Relaxed structures: HfZrTi2Se8

A uniaxial stress strained a sheet of HfZrTi2Se8 in its plane, at right angles to a shortest lattice vector. Positive strain is tensile. The atoms and the rest of the lattice relaxed, so that the only stress is the imposed one.

A sheet of HfZrTi2Se8, -0.5% uniaxial strain in its plane, at right angles to a shortest lattice vector, relaxed in HSE06 (VASP):
12
Lattice="-6.3208 -3.67 0 6.3208 -3.67 0 0 0 16.1823" pbc="T T F"
Se 1.124 -5.491 6.534
Se 1.124 -1.849 6.534
Se -2.173 -3.67 6.581
Se 4.131 -3.67 6.575
Hf 0 -3.67 8.091
Ti -3.16 -1.835 8.091
Ti 3.16 -1.835 8.091
Zr 0 0 8.091
Se -1.124 -5.491 9.648
Se -4.131 -3.67 9.607
Se 2.173 -3.67 9.602
Se -1.124 -1.849 9.648

A sheet of HfZrTi2Se8, -0.5% uniaxial strain in its plane, at right angles to a shortest lattice vector, relaxed in PBEsol (GPAW):
12
Lattice="-6.2018 -3.5959 0 6.2018 -3.5959 0 0 0 16.1823" pbc="T T F"
Se 1.102 -5.383 6.493
Se -2.132 -3.596 6.548
Se 4.057 -3.596 6.544
Se 1.102 -1.809 6.493
Hf 0 -3.596 8.091
Ti -3.101 -1.798 8.091
Ti 3.101 -1.798 8.091
Zr 0 0 8.091
Se -4.057 -3.596 9.639
Se 2.132 -3.596 9.635
Se -1.102 -5.383 9.69
Se -1.102 -1.809 9.69

A sheet of HfZrTi2Se8, -0.5% uniaxial strain in its plane, at right angles to a shortest lattice vector, relaxed in r2SCAN (VASP):
12
Lattice="-6.3552 -3.6906 0 6.3552 -3.6906 0 0 0 16.1823" pbc="T T F"
Se 1.124 -5.519 6.534
Se 1.124 -1.862 6.534
Se -2.177 -3.691 6.58
Se 4.158 -3.691 6.574
Hf 0 -3.691 8.091
Ti -3.178 -1.845 8.091
Ti 3.178 -1.845 8.091
Zr 0 0 8.091
Se -1.124 -5.519 9.648
Se -4.158 -3.691 9.609
Se 2.177 -3.691 9.602
Se -1.124 -1.862 9.648

A sheet of HfZrTi2Se8, +0.5% uniaxial strain in its plane, at right angles to a shortest lattice vector, relaxed in HSE06 (VASP):
12
Lattice="-6.3844 -3.6627 0 6.3844 -3.6627 0 0 0 16.1823" pbc="T T F"
Se 1.141 -5.48 6.541
Se 1.141 -1.845 6.541
Se -2.19 -3.663 6.587
Se 4.177 -3.663 6.581
Hf 0 -3.663 8.091
Ti -3.192 -1.831 8.091
Ti 3.192 -1.831 8.091
Zr 0 0 8.091
Se -1.141 -5.48 9.642
Se -4.177 -3.663 9.601
Se 2.19 -3.663 9.595
Se -1.141 -1.845 9.642

A sheet of HfZrTi2Se8, +0.5% uniaxial strain in its plane, at right angles to a shortest lattice vector, relaxed in PBEsol (GPAW):
12
Lattice="-6.2641 -3.5888 0 6.2641 -3.5888 0 0 0 16.1823" pbc="T T F"
Se 1.119 -5.372 6.499
Se 1.119 -1.806 6.499
Se -2.147 -3.589 6.554
Se 4.103 -3.589 6.55
Hf 0 -3.589 8.091
Ti -3.132 -1.794 8.091
Ti 3.132 -1.794 8.091
Zr 0 0 8.091
Se -4.103 -3.589 9.632
Se 2.147 -3.589 9.628
Se -1.119 -5.372 9.684
Se -1.119 -1.806 9.684

A sheet of HfZrTi2Se8, +0.5% uniaxial strain in its plane, at right angles to a shortest lattice vector, relaxed in r2SCAN (VASP):
12
Lattice="-6.4191 -3.6833 0 6.4191 -3.6833 0 0 0 16.1823" pbc="T T F"
Se 1.14 -5.508 6.54
Se 1.14 -1.859 6.54
Se -2.194 -3.683 6.587
Se 4.205 -3.683 6.58
Hf 0 -3.683 8.091
Ti -3.21 -1.842 8.091
Ti 3.21 -1.842 8.091
Zr 0 0 8.091
Se -1.14 -5.508 9.642
Se -4.205 -3.683 9.602
Se 2.194 -3.683 9.595
Se -1.14 -1.859 9.642

A sheet of HfZrTi2Se8, +1% uniaxial strain in its plane, at right angles to a shortest lattice vector, relaxed in HSE06 (VASP):
12
Lattice="-6.4161 -3.6595 0 6.4161 -3.6595 0 0 0 16.1823" pbc="T T F"
Se 1.149 -5.475 6.544
Se 1.149 -1.844 6.544
Se -2.198 -3.659 6.59
Se 4.2 -3.659 6.585
Hf 0 -3.659 8.091
Ti -3.208 -1.83 8.091
Ti 3.208 -1.83 8.091
Zr 0 0 8.091
Se -1.149 -5.475 9.638
Se -4.2 -3.659 9.598
Se 2.198 -3.659 9.592
Se -1.149 -1.844 9.638

A sheet of HfZrTi2Se8, +1% uniaxial strain in its plane, at right angles to a shortest lattice vector, relaxed in PBEsol (GPAW):
12
Lattice="-6.2953 -3.5854 0 6.2953 -3.5854 0 0 0 16.1823" pbc="T T F"
Se 1.128 -5.367 6.502
Se 1.128 -1.804 6.502
Se -2.155 -3.585 6.557
Se 4.126 -3.585 6.553
Hf 0 -3.585 8.091
Ti -3.148 -1.793 8.091
Ti 3.148 -1.793 8.091
Zr 0 0 8.091
Se -4.126 -3.585 9.629
Se 2.155 -3.585 9.625
Se -1.128 -5.367 9.681
Se -1.128 -1.804 9.681

A sheet of HfZrTi2Se8, +1% uniaxial strain in its plane, at right angles to a shortest lattice vector, relaxed in r2SCAN (VASP):
12
Lattice="-6.451 -3.68 0 6.451 -3.68 0 0 0 16.1823" pbc="T T F"
Se 1.148 -5.503 6.544
Se 1.148 -1.857 6.544
Se -2.202 -3.68 6.59
Se 4.228 -3.68 6.584
Hf 0 -3.68 8.091
Ti -3.226 -1.84 8.091
Ti 3.226 -1.84 8.091
Zr 0 0 8.091
Se -1.148 -5.503 9.639
Se -4.228 -3.68 9.599
Se 2.202 -3.68 9.592
Se -1.148 -1.857 9.639

A sheet of HfZrTi2Se8, +1% uniaxial strain in its plane, at right angles to a shortest lattice vector, other dimensions held, relaxed in HSE06 (VASP):
12
Lattice="-6.4161 -3.6663 0 6.4161 -3.6663 0 0 0 16.1823" pbc="T T F"
Se 1.149 -5.485 6.546
Se 1.149 -1.847 6.546
Se -2.199 -3.666 6.592
Se 4.2 -3.666 6.586
Hf 0 -3.666 8.091
Ti -3.208 -1.833 8.091
Ti 3.208 -1.833 8.091
Zr 0 0 8.091
Se -1.149 -5.485 9.637
Se -4.2 -3.666 9.596
Se 2.199 -3.666 9.591
Se -1.149 -1.847 9.637

A sheet of HfZrTi2Se8, +1% uniaxial strain in its plane, at right angles to a shortest lattice vector, other dimensions held, relaxed in PBEsol (GPAW):
12
Lattice="-6.2953 -3.5923 0 6.2953 -3.5923 0 0 0 16.1823" pbc="T T F"
Se 1.127 -5.377 6.503
Se 1.127 -1.807 6.503
Se -2.156 -3.592 6.558
Se 4.126 -3.592 6.555
Hf 0 -3.592 8.091
Ti -3.148 -1.796 8.091
Ti 3.148 -1.796 8.091
Zr 0 0 8.091
Se -4.126 -3.592 9.628
Se 2.156 -3.592 9.624
Se -1.127 -5.377 9.679
Se -1.127 -1.807 9.679

A sheet of HfZrTi2Se8, +1% uniaxial strain in its plane, at right angles to a shortest lattice vector, other dimensions held, relaxed in r2SCAN (VASP):
12
Lattice="-6.451 -3.687 0 6.451 -3.687 0 0 0 16.1823" pbc="T T F"
Se 1.147 -5.513 6.545
Se 1.147 -1.861 6.545
Se -2.203 -3.687 6.591
Se 4.227 -3.687 6.585
Hf 0 -3.687 8.091
Ti -3.226 -1.843 8.091
Ti 3.226 -1.843 8.091
Zr 0 0 8.091
Se -1.147 -5.513 9.637
Se -4.227 -3.687 9.597
Se 2.203 -3.687 9.591
Se -1.147 -1.861 9.637
